Relaxed structures: FeNi2GeO6

In FeNi2GeO6, one Ge atom in 4 was replaced by Al, Si or Sb. All runs used one cell of 40 atoms, in which the atoms and the lattice relaxed.

FeNi2GeO6 (R3), spin-polarized, relaxed in r2SCAN+rVV10:
{"group": "R3", "cell": {"a": 4.931, "c": 13.461}, "sites": [["Fe", "3a", 0, 0, 0.2037], ["Ge", "3a", 0, 0, 0.6956], ["Ni", "3a", 0, 0, 0.0012], ["Ni", "3a", 0, 0, 0.494], ["O", "9b", 0.003, 0.7028, 0.5996], ["O", "9b", 0.0308, 0.3462, 0.7601]]}

FeNi2GeO6 (R3), spin-polarized, relaxed in HSE06:
{"group": "R3", "cell": {"a": 4.947, "c": 13.512}, "sites": [["Fe", "3a", 0, 0, 0.7963], ["Ge", "3a", 0, 0, 0.3048], ["Ni", "3a", 0, 0, 0.5061], ["Ni", "3a", 0, 0, 0.9986], ["O", "9b", 0.0126, 0.3675, 0.5734], ["O", "9b", 0.0358, 0.6676, 0.0668]]}

Al substituting for Ge in FeNi2GeO6 (R3), 1 in 4, spin-polarized, relaxed in r2SCAN:
{"group": "R3", "cell": {"a": 9.837, "c": 13.503}, "sites": [["Al", "3a", 0, 0, 0.6916], ["Fe", "3a", 0, 0, 0.2007], ["Fe", "9b", 0.1664, 0.3335, 0.5367], ["Ge", "9b", 0.1665, 0.833, 0.0269], ["Ni", "3a", 0, 0, 0.4945], ["Ni", "3a", 0, 0, 0.9983], ["Ni", "9b", 0.0009, 0.5028, 0.4911], ["Ni", "9b", 0.1667, 0.3355, 0.3352], ["O", "9b", 0.0062, 0.3255, 0.4243], ["O", "9b", 0.0081, 0.8258, 0.425], ["O", "9b", 0.0102, 0.8483, 0.0928], ["O", "9b", 0.0187, 0.6815, 0.9327], ["O", "9b", 0.0205, 0.1858, 0.93], ["O", "9b", 0.1524, 0.0023, 0.5983], ["O", "9b", 0.1615, 0.4853, 0.9336], ["O", "9b", 0.1771, 0.6884, 0.4237]]}

Al substituting for Ge in FeNi2GeO6 (R3), 1 in 4, spin-polarized, relaxed in PBEsol:
{"group": "R3", "cell": {"a": 9.763, "c": 13.557}, "sites": [["Al", "3a", 0, 0, 0.693], ["Fe", "3a", 0, 0, 0.2043], ["Fe", "9b", 0.1667, 0.3346, 0.538], ["Ge", "9b", 0.1668, 0.8327, 0.027], ["Ni", "3a", 0, 0, 0.0031], ["Ni", "3a", 0, 0, 0.4963], ["Ni", "9b", 0.0021, 0.5034, 0.4917], ["Ni", "9b", 0.1673, 0.3359, 0.3371], ["O", "9b", 0.0053, 0.3477, 0.0917], ["O", "9b", 0.0075, 0.8489, 0.093], ["O", "9b", 0.0098, 0.8278, 0.4257], ["O", "9b", 0.0169, 0.6767, 0.9344], ["O", "9b", 0.0188, 0.1786, 0.9333], ["O", "9b", 0.1547, 0.004, 0.6005], ["O", "9b", 0.1592, 0.4824, 0.9337], ["O", "9b", 0.1756, 0.6856, 0.4266]]}

Al substituting for Ge in FeNi2GeO6 (R3), 1 in 4, spin-polarized, relaxed in r2SCAN+rVV10:
{"group": "R3", "cell": {"a": 9.819, "c": 13.459}, "sites": [["Al", "3a", 0, 0, 0.6919], ["Fe", "3a", 0, 0, 0.2006], ["Fe", "9b", 0.1666, 0.3336, 0.5367], ["Ge", "9b", 0.1666, 0.833, 0.0269], ["Ni", "3a", 0, 0, 0.4944], ["Ni", "3a", 0, 0, 0.9982], ["Ni", "9b", 0.0009, 0.5027, 0.4909], ["Ni", "9b", 0.1668, 0.3356, 0.3351], ["O", "9b", 0.0065, 0.3255, 0.4244], ["O", "9b", 0.0081, 0.8259, 0.4251], ["O", "9b", 0.0104, 0.8484, 0.093], ["O", "9b", 0.0187, 0.6813, 0.9327], ["O", "9b", 0.0204, 0.1858, 0.9301], ["O", "9b", 0.1524, 0.0023, 0.5982], ["O", "9b", 0.1615, 0.4853, 0.9334], ["O", "9b", 0.177, 0.6881, 0.4239]]}

Si substituting for Ge in FeNi2GeO6 (R3), 1 in 4, spin-polarized, relaxed in r2SCAN:
{"group": "R3", "cell": {"a": 9.833, "c": 13.495}, "sites": [["Fe", "3a", 0, 0, 0.2033], ["Fe", "9b", 0.0019, 0.5003, 0.2023], ["Ge", "9b", 0.0011, 0.5009, 0.694], ["Ni", "3a", 0, 0, 0.0005], ["Ni", "3a", 0, 0, 0.4905], ["Ni", "9b", 0.0033, 0.5019, 0.4915], ["Ni", "9b", 0.168, 0.3379, 0.3339], ["O", "9b", 0.0007, 0.6477, 0.5972], ["O", "9b", 0.0017, 0.1455, 0.6015], ["O", "9b", 0.0038, 0.3225, 0.4279], ["O", "9b", 0.0072, 0.8482, 0.0923], ["O", "9b", 0.0073, 0.8215, 0.4256], ["O", "9b", 0.0166, 0.1823, 0.9318], ["O", "9b", 0.1617, 0.4836, 0.934], ["O", "9b", 0.1642, 0.1474, 0.7526], ["Si", "3a", 0, 0, 0.688]]}

Si substituting for Ge in FeNi2GeO6 (R3), 1 in 4, spin-polarized, relaxed in PBEsol (doubtful):
{"group": "R3", "cell": {"a": 9.742, "c": 13.576}, "sites": [["Fe", "3a", 0, 0, 0.7962], ["Fe", "9b", 0.1664, 0.334, 0.1304], ["Ge", "9b", 0.0001, 0.5004, 0.308], ["Ni", "3a", 0, 0, 0.5084], ["Ni", "3a", 0, 0, 0.9977], ["Ni", "9b", 0.004, 0.5015, 0.9975], ["Ni", "9b", 0.1677, 0.8304, 0.8429], ["O", "9b", 0.0028, 0.1478, 0.3975], ["O", "9b", 0.005, 0.6554, 0.4014], ["O", "9b", 0.0104, 0.1844, 0.7337], ["O", "9b", 0.0147, 0.8507, 0.2459], ["O", "9b", 0.0156, 0.3409, 0.2411], ["O", "9b", 0.158, 0.1521, 0.9087], ["O", "9b", 0.1587, 0.6768, 0.2421], ["O", "9b", 0.1726, 0.4887, 0.7342], ["Si", "3a", 0, 0, 0.3115]]}

Si substituting for Ge in FeNi2GeO6 (R3), 1 in 4, spin-polarized, relaxed in r2SCAN+rVV10:
{"group": "R3", "cell": {"a": 9.813, "c": 13.446}, "sites": [["Fe", "3a", 0, 0, 0.7967], ["Fe", "9b", 0.1669, 0.3351, 0.1312], ["Ge", "9b", 0.1667, 0.8326, 0.6394], ["Ni", "3a", 0, 0, 0.5092], ["Ni", "3a", 0, 0, 0.9996], ["Ni", "9b", 0.0045, 0.5014, 0.9996], ["Ni", "9b", 0.1681, 0.8314, 0.8419], ["O", "9b", 0.0119, 0.1834, 0.733], ["O", "9b", 0.0146, 0.344, 0.2388], ["O", "9b", 0.0165, 0.8523, 0.2468], ["O", "9b", 0.0192, 0.6854, 0.7362], ["O", "9b", 0.1456, 0.0018, 0.3985], ["O", "9b", 0.1553, 0.6739, 0.241], ["O", "9b", 0.1591, 0.1519, 0.9076], ["O", "9b", 0.1679, 0.4846, 0.7349], ["Si", "3a", 0, 0, 0.3115]]}

Sb substituting for Ge in FeNi2GeO6 (R3), 1 in 4, spin-polarized, relaxed in r2SCAN:
{"group": "R3", "cell": {"a": 9.972, "c": 13.585}, "sites": [["Fe", "3a", 0, 0, 0.7976], ["Fe", "9b", 0.001, 0.502, 0.7982], ["Ge", "9b", 0.1667, 0.3343, 0.6389], ["Ni", "3a", 0, 0, 0.5139], ["Ni", "3a", 0, 0, 0.9999], ["Ni", "9b", 0.0039, 0.5006, 0.5059], ["Ni", "9b", 0.1693, 0.8293, 0.3348], ["O", "9b", 0.0004, 0.1532, 0.4037], ["O", "9b", 0.0008, 0.6488, 0.4015], ["O", "9b", 0.0137, 0.8354, 0.2382], ["O", "9b", 0.0164, 0.3429, 0.2418], ["O", "9b", 0.0207, 0.1846, 0.735], ["O", "9b", 0.154, 0.6693, 0.2405], ["O", "9b", 0.1592, 0.1493, 0.9086], ["O", "9b", 0.1673, 0.4835, 0.7347], ["Sb", "3a", 0, 0, 0.307]]}

Sb substituting for Ge in FeNi2GeO6 (R3), 1 in 4, spin-polarized, relaxed in PBEsol (doubtful):
{"group": "R3", "cell": {"a": 9.874, "c": 13.665}, "sites": [["Fe", "3a", 0, 0, 0.7964], ["Fe", "9b", 0.0012, 0.5019, 0.7969], ["Ge", "9b", 0.1663, 0.3343, 0.6406], ["Ni", "3a", 0, 0, 0.5138], ["Ni", "3a", 0, 0, 0.998], ["Ni", "9b", 0.0055, 0.5009, 0.5068], ["Ni", "9b", 0.1688, 0.8294, 0.3323], ["O", "9b", 0.005, 0.6531, 0.4007], ["O", "9b", 0.008, 0.1603, 0.4039], ["O", "9b", 0.0132, 0.8309, 0.2394], ["O", "9b", 0.0145, 0.1838, 0.7345], ["O", "9b", 0.0168, 0.341, 0.2424], ["O", "9b", 0.1572, 0.1491, 0.9092], ["O", "9b", 0.1586, 0.673, 0.2423], ["O", "9b", 0.1718, 0.4885, 0.7339], ["Sb", "3a", 0, 0, 0.3072]]}

Sb substituting for Ge in FeNi2GeO6 (R3), 1 in 4, spin-polarized, relaxed in r2SCAN+rVV10:
{"group": "R3", "cell": {"a": 9.951, "c": 13.538}, "sites": [["Fe", "3a", 0, 0, 0.7975], ["Fe", "9b", 0.0009, 0.5019, 0.7983], ["Ge", "9b", 0.1667, 0.3344, 0.6388], ["Ni", "3a", 0, 0, 0.514], ["Ni", "3a", 0, 0, 0], ["Ni", "9b", 0.0039, 0.5006, 0.506], ["Ni", "9b", 0.1692, 0.8293, 0.335], ["O", "9b", 0.0007, 0.6488, 0.4016], ["O", "9b", 0.0008, 0.1535, 0.4039], ["O", "9b", 0.0135, 0.8351, 0.2381], ["O", "9b", 0.0161, 0.3427, 0.2417], ["O", "9b", 0.0205, 0.1846, 0.735], ["O", "9b", 0.154, 0.6694, 0.2404], ["O", "9b", 0.159, 0.1493, 0.9085], ["O", "9b", 0.1676, 0.4838, 0.7348], ["Sb", "3a", 0, 0, 0.3069]]}

Sb substituting for Ge in FeNi2GeO6 (R3), 1 in 4, spin-polarized, relaxed in HSE06:
{"group": "R3", "cell": {"a": 9.973, "c": 13.606}, "sites": [["Fe", "3a", 0, 0, 0.8036], ["Fe", "9b", 0.0018, 0.5014, 0.7951], ["Ge", "9b", 0.0011, 0.5006, 0.3088], ["Ni", "3a", 0, 0, 0.0043], ["Ni", "3a", 0, 0, 0.5155], ["Ni", "9b", 0.0071, 0.5026, 0.5097], ["Ni", "9b", 0.17, 0.8282, 0.3321], ["O", "9b", 0.0048, 0.1563, 0.4009], ["O", "9b", 0.0061, 0.6599, 0.3971], ["O", "9b", 0.017, 0.8396, 0.2354], ["O", "9b", 0.0209, 0.1807, 0.7343], ["O", "9b", 0.0278, 0.3475, 0.2461], ["O", "9b", 0.1551, 0.6739, 0.2419], ["O", "9b", 0.1604, 0.4745, 0.7362], ["O", "9b", 0.1674, 0.1481, 0.9074], ["Sb", "3a", 0, 0, 0.3052]]}
